Relaxed structures: Zr2InC

One point defect at a time was put into Zr2InC: In vacancy; Zr-on-In antisite; B interstitial. The perfect cell has 52 atoms. Its lattice was held, and the atoms relaxed.

Zr2InC (R-3m), relaxed in r2SCAN+SOC:
{"group": "R-3m", "cell": {"a": 3.36, "c": 22.516}, "sites": [["C", "3b", 0, 0, 0.5], ["In", "3a", 0, 0, 0], ["Zr", "6c", 0, 0, 0.2218]]}

A neutral In vacancy in Zr2InC (R-3m), 52-atom cell, relaxed in r2SCAN:
{"group": "R-3", "cell": {"a": 12.115, "c": 22.529}, "sites": [["C", "3b", 0, 0, 0.5], ["C", "18f", 0.0244, 0.4355, 0.1668], ["C", "18f", 0.0513, 0.8716, 0.8335], ["In", "18f", 0.0317, 0.4399, 0.6668], ["In", "18f", 0.0523, 0.8731, 0.3333], ["Zr", "6c", 0, 0, 0.2211], ["Zr", "18f", 0.0249, 0.436, 0.4447], ["Zr", "18f", 0.0257, 0.4357, 0.8886], ["Zr", "18f", 0.0507, 0.8716, 0.5551], ["Zr", "18f", 0.0519, 0.87, 0.1119]]}

A neutral In vacancy in Zr2InC (R-3m), 52-atom cell, relaxed in PBEsol:
{"group": "R-3", "cell": {"a": 11.996, "c": 22.352}, "sites": [["C", "3b", 0, 0, 0.5], ["C", "18f", 0.0244, 0.5889, 0.1668], ["C", "18f", 0.0512, 0.1796, 0.8336], ["In", "18f", 0.0312, 0.5916, 0.6668], ["In", "18f", 0.0521, 0.1792, 0.3334], ["Zr", "6c", 0, 0, 0.2213], ["Zr", "18f", 0.0252, 0.5891, 0.4446], ["Zr", "18f", 0.0257, 0.59, 0.8886], ["Zr", "18f", 0.0508, 0.1793, 0.5552], ["Zr", "18f", 0.0517, 0.1813, 0.1116]]}

A neutral In vacancy in Zr2InC (R-3m), 52-atom cell, relaxed in r2SCAN+SOC:
{"group": "R-3", "cell": {"a": 12.114, "c": 22.516}, "sites": [["C", "3b", 0, 0, 0.5], ["C", "18f", 0.0244, 0.4355, 0.1668], ["C", "18f", 0.0513, 0.8716, 0.8335], ["In", "18f", 0.0317, 0.4399, 0.6668], ["In", "18f", 0.0522, 0.8731, 0.3333], ["Zr", "6c", 0, 0, 0.2211], ["Zr", "18f", 0.0249, 0.436, 0.4446], ["Zr", "18f", 0.0257, 0.4358, 0.8886], ["Zr", "18f", 0.0508, 0.8716, 0.5551], ["Zr", "18f", 0.0519, 0.8701, 0.1119]]}

A neutral Zr-on-In antisite in Zr2InC (R-3m), 52-atom cell, relaxed in r2SCAN:
{"group": "R-3", "cell": {"a": 12.115, "c": 22.529}, "sites": [["C", "3b", 0, 0, 0.5], ["C", "18f", 0.0261, 0.4363, 0.1659], ["C", "18f", 0.0514, 0.872, 0.8318], ["In", "18f", 0.0349, 0.4438, 0.6667], ["In", "18f", 0.0493, 0.868, 0.3331], ["Zr", "3a", 0, 0, 0], ["Zr", "6c", 0, 0, 0.2228], ["Zr", "18f", 0.0233, 0.4351, 0.4444], ["Zr", "18f", 0.0253, 0.4348, 0.889], ["Zr", "18f", 0.0515, 0.8711, 0.1128], ["Zr", "18f", 0.0517, 0.8721, 0.5554]]}

A neutral Zr-on-In antisite in Zr2InC (R-3m), 52-atom cell, relaxed in PBEsol:
{"group": "R-3", "cell": {"a": 11.996, "c": 22.352}, "sites": [["C", "3b", 0, 0, 0.5], ["C", "18f", 0.026, 0.5898, 0.1659], ["C", "18f", 0.0514, 0.1795, 0.832], ["In", "18f", 0.0344, 0.5912, 0.6667], ["In", "18f", 0.0498, 0.1811, 0.3331], ["Zr", "3a", 0, 0, 0], ["Zr", "6c", 0, 0, 0.2229], ["Zr", "18f", 0.0236, 0.5884, 0.4444], ["Zr", "18f", 0.0253, 0.5905, 0.8891], ["Zr", "18f", 0.0515, 0.1802, 0.1127], ["Zr", "18f", 0.0517, 0.1796, 0.5555]]}

A neutral Zr-on-In antisite in Zr2InC (R-3m), 52-atom cell, relaxed in r2SCAN+SOC:
{"group": "R-3", "cell": {"a": 12.114, "c": 22.516}, "sites": [["C", "3b", 0, 0, 0.5], ["C", "18f", 0.0261, 0.4363, 0.1659], ["C", "18f", 0.0514, 0.8721, 0.8318], ["In", "18f", 0.0349, 0.4438, 0.6667], ["In", "18f", 0.0493, 0.868, 0.3331], ["Zr", "3a", 0, 0, 0], ["Zr", "6c", 0, 0, 0.2229], ["Zr", "18f", 0.0232, 0.4351, 0.4444], ["Zr", "18f", 0.0253, 0.4348, 0.889], ["Zr", "18f", 0.0515, 0.8711, 0.1128], ["Zr", "18f", 0.0516, 0.8721, 0.5554]]}

A neutral B interstitial in Zr2InC (R-3m), 52-atom cell, relaxed in r2SCAN:
{"group": "R3", "cell": {"a": 12.115, "c": 22.529}, "sites": [["B", "3a", 0, 0, 0.0874], ["C", "3a", 0, 0, 0.9563], ["C", "9b", 0.0255, 0.4351, 0.6278], ["C", "9b", 0.0508, 0.8721, 0.2939], ["C", "9b", 0.1034, 0.7451, 0.628], ["C", "9b", 0.1795, 0.0515, 0.6282], ["In", "3a", 0, 0, 0.4606], ["In", "9b", 0.0264, 0.4387, 0.1276], ["In", "9b", 0.0502, 0.8719, 0.7942], ["In", "9b", 0.1028, 0.7429, 0.128], ["In", "9b", 0.1947, 0.4716, 0.7979], ["Zr", "3a", 0, 0, 0.2361], ["Zr", "3a", 0, 0, 0.6833], ["Zr", "9b", 0.0249, 0.4358, 0.9064], ["Zr", "9b", 0.0275, 0.4361, 0.3491], ["Zr", "9b", 0.0502, 0.8742, 0.0174], ["Zr", "9b", 0.0511, 0.8723, 0.5728], ["Zr", "9b", 0.1011, 0.7446, 0.9069], ["Zr", "9b", 0.1016, 0.743, 0.3497], ["Zr", "9b", 0.1792, 0.0514, 0.3491], ["Zr", "9b", 0.1798, 0.0514, 0.9058]]}

A neutral B interstitial in Zr2InC (R-3m), 52-atom cell, relaxed in PBEsol:
{"group": "R3", "cell": {"a": 11.996, "c": 22.352}, "sites": [["B", "3a", 0, 0, 0.2211], ["C", "3a", 0, 0, 0.3507], ["C", "9b", 0.025, 0.5883, 0.013], ["C", "9b", 0.0514, 0.1794, 0.6795], ["C", "9b", 0.1019, 0.359, 0.0132], ["C", "9b", 0.1788, 0.1279, 0.0138], ["In", "3a", 0, 0, 0.847], ["In", "9b", 0.0259, 0.5899, 0.513], ["In", "9b", 0.0562, 0.1946, 0.1763], ["In", "9b", 0.1053, 0.3598, 0.5134], ["In", "9b", 0.1779, 0.1279, 0.5134], ["Zr", "3a", 0, 0, 0.0712], ["Zr", "3a", 0, 0, 0.6244], ["Zr", "9b", 0.0234, 0.5888, 0.7343], ["Zr", "9b", 0.0252, 0.5902, 0.2913], ["Zr", "9b", 0.0514, 0.1792, 0.9584], ["Zr", "9b", 0.0515, 0.1798, 0.402], ["Zr", "9b", 0.1023, 0.3582, 0.7348], ["Zr", "9b", 0.1028, 0.3608, 0.2917], ["Zr", "9b", 0.1769, 0.1264, 0.2903], ["Zr", "9b", 0.1789, 0.1279, 0.7351]]}

A neutral B interstitial in Zr2InC (R-3m), 52-atom cell, relaxed in r2SCAN+SOC:
{"group": "R3", "cell": {"a": 12.114, "c": 22.516}, "sites": [["B", "3a", 0, 0, 0.0876], ["C", "3a", 0, 0, 0.9564], ["C", "9b", 0.0255, 0.4352, 0.6278], ["C", "9b", 0.0508, 0.8721, 0.2939], ["C", "9b", 0.1034, 0.7451, 0.628], ["C", "9b", 0.1795, 0.0515, 0.6282], ["In", "3a", 0, 0, 0.4606], ["In", "9b", 0.0264, 0.4387, 0.1276], ["In", "9b", 0.0502, 0.872, 0.7942], ["In", "9b", 0.1028, 0.7429, 0.128], ["In", "9b", 0.1946, 0.4715, 0.7979], ["Zr", "3a", 0, 0, 0.236], ["Zr", "3a", 0, 0, 0.6833], ["Zr", "9b", 0.0249, 0.4358, 0.9063], ["Zr", "9b", 0.0275, 0.4361, 0.3492], ["Zr", "9b", 0.0502, 0.8742, 0.0175], ["Zr", "9b", 0.0511, 0.8723, 0.5727], ["Zr", "9b", 0.1011, 0.7446, 0.9069], ["Zr", "9b", 0.1016, 0.743, 0.3497], ["Zr", "9b", 0.1792, 0.0514, 0.3491], ["Zr", "9b", 0.1798, 0.0514, 0.9057]]}
